Relaxed structures: Mn2P

The amount of Se in Mn2P was varied, by putting it in place of one P atom (site 1 of 2) in cells of 27 and 18 atoms. In each cell the atoms and the lattice relaxed.

Mn2P (P-62m), spin-polarized, relaxed in PBE (GPAW):
{"group": "P-62m", "cell": {"a": 6.086, "c": 3.269}, "sites": [["Mn", "3f", 0, 0.2565, 0], ["Mn", "3g", 0, 0.6004, 0.5], ["P", "1b", 0, 0, 0.5], ["P", "2c", "1/3", "2/3", 0]]}

Mn2P (P-62m), spin-polarized, relaxed in r2SCAN+rVV10 (VASP) (doubtful):
{"group": "P-62m", "cell": {"a": 6.091, "c": 3.334}, "sites": [["Mn", "3f", 0, 0.2582, 0], ["Mn", "3g", 0, 0.5986, 0.5], ["P", "1b", 0, 0, 0.5], ["P", "2c", "1/3", "2/3", 0]]}

Mn2P (P-62m), spin-polarized, relaxed in LDA (CP2K):
{"group": "P-62m", "cell": {"a": 5.952, "c": 3.181}, "sites": [["Mn", "3f", 0, 0.2563, 0], ["Mn", "3g", 0, 0.5998, 0.5], ["P", "1b", 0, 0, 0.5], ["P", "2c", "1/3", "2/3", 0]]}

Se substituting for P (site 1 of 2) in Mn2P (P-62m), 11.1% Se, spin-polarized, relaxed in PBE (GPAW):
{"group": "R3", "cell": {"a": 10.611, "c": 9.853}, "sites": [["Mn", "9b", 0.0812, 0.5023, 0.3354], ["Mn", "9b", 0.084, 0.246, 0.3345], ["Mn", "9b", 0.0855, 0.2475, 0.9971], ["Mn", "9b", 0.1907, 0.7354, 0.1625], ["Mn", "9b", 0.1922, 0.736, 0.5044], ["Mn", "9b", 0.199, 0.1329, 0.1663], ["P", "3a", 0, 0, 0.334], ["P", "3a", 0, 0, 0.9992], ["P", "9b", 0.0003, 0.666, 0.9998], ["P", "9b", 0.0004, 0.3355, 0.8335], ["Se", "3a", 0, 0, 0.6664]]}

Se substituting for P (site 1 of 2) in Mn2P (P-62m), 16.7% Se, spin-polarized, relaxed in PBE (GPAW):
{"group": "P-6", "cell": {"a": 6.134, "c": 6.615}, "sites": [["Mn", "3j", 0.0057, 0.259, 0], ["Mn", "3k", 0.2544, 0.003, 0.5], ["Mn", "6l", 0.019, 0.6115, 0.259], ["P", "1c", "1/3", "2/3", 0], ["P", "1d", "1/3", "2/3", 0.5], ["P", "1f", "2/3", "1/3", 0.5], ["P", "2g", 0, 0, 0.2477], ["Se", "1e", "2/3", "1/3", 0]]}

Se substituting for P (site 1 of 2) in Mn2P (P-62m), 16.7% Se, spin-polarized, relaxed in r2SCAN+rVV10 (VASP) (doubtful):
{"group": "P-6", "cell": {"a": 6.158, "c": 6.646}, "sites": [["Mn", "3j", 0.007, 0.2537, 0], ["Mn", "3k", 0.2644, 0.0062, 0.5], ["Mn", "6l", 0.0191, 0.6109, 0.2577], ["P", "1c", "1/3", "2/3", 0], ["P", "1d", "1/3", "2/3", 0.5], ["P", "1f", "2/3", "1/3", 0.5], ["P", "2g", 0, 0, 0.2576], ["Se", "1e", "2/3", "1/3", 0]]}
